Relaxed structures: TiTaRu2

Hydrostatic pressure was applied to TiTaRu2. The atoms and the lattice relaxed at each pressure.

TiTaRu2 (Fm-3m), at 3 GPa, relaxed in PBE (Quantum ESPRESSO):
{"group": "Fm-3m", "cell": {"a": 6.23}, "sites": [["Ru", "8c", 0.25, 0.25, 0.25], ["Ta", "4a", 0, 0, 0], ["Ti", "4b", 0, 0, 0.5]]}

TiTaRu2 (Fm-3m), at 3 GPa, relaxed in r2SCAN (VASP):
{"group": "Fm-3m", "cell": {"a": 6.208}, "sites": [["Ru", "8c", 0.25, 0.25, 0.25], ["Ta", "4a", 0, 0, 0], ["Ti", "4b", 0, 0, 0.5]]}

TiTaRu2 (Fm-3m), at 3 GPa, relaxed in revPBE (SIESTA):
{"group": "Fm-3m", "cell": {"a": 6.265}, "sites": [["Ru", "8c", 0.25, 0.25, 0.25], ["Ta", "4a", 0, 0, 0], ["Ti", "4b", 0, 0, 0.5]]}

TiTaRu2 (Fm-3m), at 6 GPa, relaxed in PBE (Quantum ESPRESSO):
{"group": "Fm-3m", "cell": {"a": 6.206}, "sites": [["Ru", "8c", 0.25, 0.25, 0.25], ["Ta", "4a", 0, 0, 0], ["Ti", "4b", 0, 0, 0.5]]}

TiTaRu2 (Fm-3m), at 6 GPa, relaxed in r2SCAN (VASP):
{"group": "Fm-3m", "cell": {"a": 6.185}, "sites": [["Ru", "8c", 0.25, 0.25, 0.25], ["Ta", "4a", 0, 0, 0], ["Ti", "4b", 0, 0, 0.5]]}

TiTaRu2 (Fm-3m), at 6 GPa, relaxed in revPBE (SIESTA):
{"group": "Fm-3m", "cell": {"a": 6.24}, "sites": [["Ru", "8c", 0.25, 0.25, 0.25], ["Ta", "4a", 0, 0, 0], ["Ti", "4b", 0, 0, 0.5]]}

TiTaRu2 (Fm-3m), at 12 GPa, relaxed in PBE (Quantum ESPRESSO):
{"group": "Fm-3m", "cell": {"a": 6.16}, "sites": [["Ru", "8c", 0.25, 0.25, 0.25], ["Ta", "4a", 0, 0, 0], ["Ti", "4b", 0, 0, 0.5]]}

TiTaRu2 (Fm-3m), at 12 GPa, relaxed in LDA (VASP):
{"group": "Fm-3m", "cell": {"a": 6.07}, "sites": [["Ru", "8c", 0.25, 0.25, 0.25], ["Ta", "4a", 0, 0, 0], ["Ti", "4b", 0, 0, 0.5]]}

TiTaRu2 (Fm-3m), at 12 GPa, relaxed in r2SCAN (VASP):
{"group": "Fm-3m", "cell": {"a": 6.142}, "sites": [["Ru", "8c", 0.25, 0.25, 0.25], ["Ta", "4a", 0, 0, 0], ["Ti", "4b", 0, 0, 0.5]]}

TiTaRu2 (Fm-3m), at 12 GPa, relaxed in revPBE (SIESTA):
{"group": "Fm-3m", "cell": {"a": 6.195}, "sites": [["Ru", "8c", 0.25, 0.25, 0.25], ["Ta", "4a", 0, 0, 0], ["Ti", "4b", 0, 0, 0.5]]}
